Relaxed structures: BaCaNi

A uniaxial stress strained BaCaNi along [100]. Positive strain is tensile. Indices refer to the conventional cell of the ordered crystal (P21/m). The atoms and the rest of the lattice relaxed, so that the only stress is the imposed one.

BaCaNi (P21/m), relaxed in LDA (VASP):
{"group": "P2_1/m", "cell": {"a": 5.809, "b": 4.083, "c": 7.968, "beta": 99.86}, "sites": [["Ba", "2e", 0.2046, 0.75, 0.3189], ["Ca", "2e", 0.326, 0.75, 0.8617], ["Ni", "2e", 0.1149, 0.25, 0.0328]]}

BaCaNi (P21/m), relaxed in GAM (VASP):
{"group": "P2_1/m", "cell": {"a": 6.055, "b": 4.317, "c": 8.433, "beta": 99.96}, "sites": [["Ba", "2e", 0.2106, 0.75, 0.3328], ["Ca", "2e", 0.3305, 0.75, 0.8556], ["Ni", "2e", 0.1147, 0.25, 0.0295]]}

BaCaNi (P21/m), relaxed in r2SCAN+rVV10 (our DFT code):
{"group": "P2_1/m", "cell": {"a": 6.059, "b": 4.162, "c": 8.319, "beta": 100.38}, "sites": [["Ba", "2e", 0.2066, 0.75, 0.3171], ["Ca", "2e", 0.3222, 0.75, 0.8625], ["Ni", "2e", 0.1027, 0.25, 0.027]]}

BaCaNi (P21/m), -2% uniaxial strain along [100], relaxed in r2SCAN (our DFT code):
{"group": "P2_1/m", "cell": {"a": 6.004, "b": 4.226, "c": 8.43, "beta": 100.27}, "sites": [["Ba", "2e", 0.2052, 0.75, 0.315], ["Ca", "2e", 0.3238, 0.75, 0.8651], ["Ni", "2e", 0.1026, 0.25, 0.0256]]}

BaCaNi (P21/m), -2% uniaxial strain along [100], relaxed in PBEsol (our DFT code):
{"group": "P2_1/m", "cell": {"a": 5.819, "b": 4.188, "c": 8.186, "beta": 99.99}, "sites": [["Ba", "2e", 0.2033, 0.75, 0.3171], ["Ca", "2e", 0.3286, 0.75, 0.8626], ["Ni", "2e", 0.1108, 0.25, 0.0297]]}

BaCaNi (P21/m), -2% uniaxial strain along [100], relaxed in GAM (VASP):
{"group": "P2_1/m", "cell": {"a": 5.935, "b": 4.359, "c": 8.471, "beta": 99.72}, "sites": [["Ba", "2e", 0.2098, 0.75, 0.3327], ["Ca", "2e", 0.3328, 0.75, 0.8564], ["Ni", "2e", 0.1154, 0.25, 0.0289]]}

BaCaNi (P21/m), -2% uniaxial strain along [100], relaxed in r2SCAN+rVV10 (our DFT code):
{"group": "P2_1/m", "cell": {"a": 5.935, "b": 4.195, "c": 8.368, "beta": 100.36}, "sites": [["Ba", "2e", 0.2054, 0.75, 0.3173], ["Ca", "2e", 0.3263, 0.75, 0.8632], ["Ni", "2e", 0.1041, 0.25, 0.0266]]}

BaCaNi (P21/m), -1% uniaxial strain along [100], relaxed in r2SCAN (our DFT code):
{"group": "P2_1/m", "cell": {"a": 6.065, "b": 4.209, "c": 8.407, "beta": 100.28}, "sites": [["Ba", "2e", 0.2057, 0.75, 0.3151], ["Ca", "2e", 0.3218, 0.75, 0.8646], ["Ni", "2e", 0.1016, 0.25, 0.0257]]}

BaCaNi (P21/m), -1% uniaxial strain along [100], relaxed in PBEsol (our DFT code):
{"group": "P2_1/m", "cell": {"a": 5.879, "b": 4.171, "c": 8.162, "beta": 99.98}, "sites": [["Ba", "2e", 0.2036, 0.75, 0.3171], ["Ca", "2e", 0.3269, 0.75, 0.8623], ["Ni", "2e", 0.1103, 0.25, 0.03]]}

BaCaNi (P21/m), -1% uniaxial strain along [100], relaxed in GAM (VASP):
{"group": "P2_1/m", "cell": {"a": 5.995, "b": 4.338, "c": 8.45, "beta": 99.84}, "sites": [["Ba", "2e", 0.2102, 0.75, 0.3328], ["Ca", "2e", 0.3316, 0.75, 0.856], ["Ni", "2e", 0.1151, 0.25, 0.0293]]}

BaCaNi (P21/m), -1% uniaxial strain along [100], relaxed in r2SCAN+rVV10 (our DFT code):
{"group": "P2_1/m", "cell": {"a": 5.996, "b": 4.177, "c": 8.346, "beta": 100.37}, "sites": [["Ba", "2e", 0.2059, 0.75, 0.3173], ["Ca", "2e", 0.3244, 0.75, 0.8628], ["Ni", "2e", 0.1033, 0.25, 0.0268]]}

BaCaNi (P21/m), +1% uniaxial strain along [100], relaxed in r2SCAN (our DFT code):
{"group": "P2_1/m", "cell": {"a": 6.187, "b": 4.178, "c": 8.363, "beta": 100.31}, "sites": [["Ba", "2e", 0.2067, 0.75, 0.3151], ["Ca", "2e", 0.3177, 0.75, 0.8638], ["Ni", "2e", 0.099, 0.25, 0.0256]]}

BaCaNi (P21/m), +1% uniaxial strain along [100], relaxed in PBEsol (our DFT code):
{"group": "P2_1/m", "cell": {"a": 5.997, "b": 4.139, "c": 8.121, "beta": 99.98}, "sites": [["Ba", "2e", 0.2044, 0.75, 0.317], ["Ca", "2e", 0.3234, 0.75, 0.8619], ["Ni", "2e", 0.1089, 0.25, 0.0302]]}

BaCaNi (P21/m), +1% uniaxial strain along [100], relaxed in GAM (VASP):
{"group": "P2_1/m", "cell": {"a": 6.116, "b": 4.298, "c": 8.414, "beta": 100.06}, "sites": [["Ba", "2e", 0.2108, 0.75, 0.3328], ["Ca", "2e", 0.3295, 0.75, 0.8552], ["Ni", "2e", 0.1142, 0.25, 0.0297]]}

BaCaNi (P21/m), +1% uniaxial strain along [100], relaxed in r2SCAN+rVV10 (our DFT code):
{"group": "P2_1/m", "cell": {"a": 6.117, "b": 4.148, "c": 8.299, "beta": 100.38}, "sites": [["Ba", "2e", 0.2069, 0.75, 0.3172], ["Ca", "2e", 0.3204, 0.75, 0.8622], ["Ni", "2e", 0.1016, 0.25, 0.0268]]}

BaCaNi (P21/m), +2% uniaxial strain along [100], relaxed in r2SCAN (our DFT code):
{"group": "P2_1/m", "cell": {"a": 6.249, "b": 4.166, "c": 8.343, "beta": 100.34}, "sites": [["Ba", "2e", 0.2074, 0.75, 0.3151], ["Ca", "2e", 0.3157, 0.75, 0.8635], ["Ni", "2e", 0.0977, 0.25, 0.0253]]}

BaCaNi (P21/m), +2% uniaxial strain along [100], relaxed in PBEsol (our DFT code):
{"group": "P2_1/m", "cell": {"a": 6.057, "b": 4.124, "c": 8.102, "beta": 99.97}, "sites": [["Ba", "2e", 0.2048, 0.75, 0.317], ["Ca", "2e", 0.3215, 0.75, 0.8617], ["Ni", "2e", 0.1079, 0.25, 0.0302]]}

BaCaNi (P21/m), +2% uniaxial strain along [100], relaxed in LDA (VASP):
{"group": "P2_1/m", "cell": {"a": 5.926, "b": 4.052, "c": 7.932, "beta": 99.84}, "sites": [["Ba", "2e", 0.205, 0.75, 0.3188], ["Ca", "2e", 0.3229, 0.75, 0.8614], ["Ni", "2e", 0.1134, 0.25, 0.0329]]}

BaCaNi (P21/m), +2% uniaxial strain along [100], relaxed in GAM (VASP):
{"group": "P2_1/m", "cell": {"a": 6.177, "b": 4.282, "c": 8.395, "beta": 100.11}, "sites": [["Ba", "2e", 0.2111, 0.75, 0.3327], ["Ca", "2e", 0.3282, 0.75, 0.855], ["Ni", "2e", 0.1136, 0.25, 0.0297]]}

BaCaNi (P21/m), +2% uniaxial strain along [100], relaxed in r2SCAN+rVV10 (our DFT code):
{"group": "P2_1/m", "cell": {"a": 6.177, "b": 4.135, "c": 8.28, "beta": 100.44}, "sites": [["Ba", "2e", 0.2077, 0.75, 0.3171], ["Ca", "2e", 0.3183, 0.75, 0.8619], ["Ni", "2e", 0.1003, 0.25, 0.0266]]}

BaCaNi (P21/m), +2% uniaxial strain along [100], other dimensions held, relaxed in r2SCAN (our DFT code):
{"group": "P2_1/m", "cell": {"a": 6.249, "b": 4.193, "c": 8.389, "beta": 100.49}, "sites": [["Ba", "2e", 0.2074, 0.75, 0.3139], ["Ca", "2e", 0.3152, 0.75, 0.8644], ["Ni", "2e", 0.0967, 0.25, 0.0245]]}

BaCaNi (P21/m), +2% uniaxial strain along [100], other dimensions held, relaxed in PBEsol (our DFT code):
{"group": "P2_1/m", "cell": {"a": 6.057, "b": 4.155, "c": 8.146, "beta": 100.17}, "sites": [["Ba", "2e", 0.2051, 0.75, 0.3156], ["Ca", "2e", 0.321, 0.75, 0.8627], ["Ni", "2e", 0.1071, 0.25, 0.0293]]}

BaCaNi (P21/m), +2% uniaxial strain along [100], other dimensions held, relaxed in GAM (VASP):
{"group": "P2_1/m", "cell": {"a": 6.177, "b": 4.318, "c": 8.439, "beta": 100.17}, "sites": [["Ba", "2e", 0.2113, 0.75, 0.3318], ["Ca", "2e", 0.3281, 0.75, 0.856], ["Ni", "2e", 0.1124, 0.25, 0.0292]]}

BaCaNi (P21/m), +2% uniaxial strain along [100], other dimensions held, relaxed in r2SCAN+rVV10 (our DFT code):
{"group": "P2_1/m", "cell": {"a": 6.177, "b": 4.163, "c": 8.326, "beta": 100.57}, "sites": [["Ba", "2e", 0.2075, 0.75, 0.316], ["Ca", "2e", 0.3181, 0.75, 0.8628], ["Ni", "2e", 0.0992, 0.25, 0.0257]]}
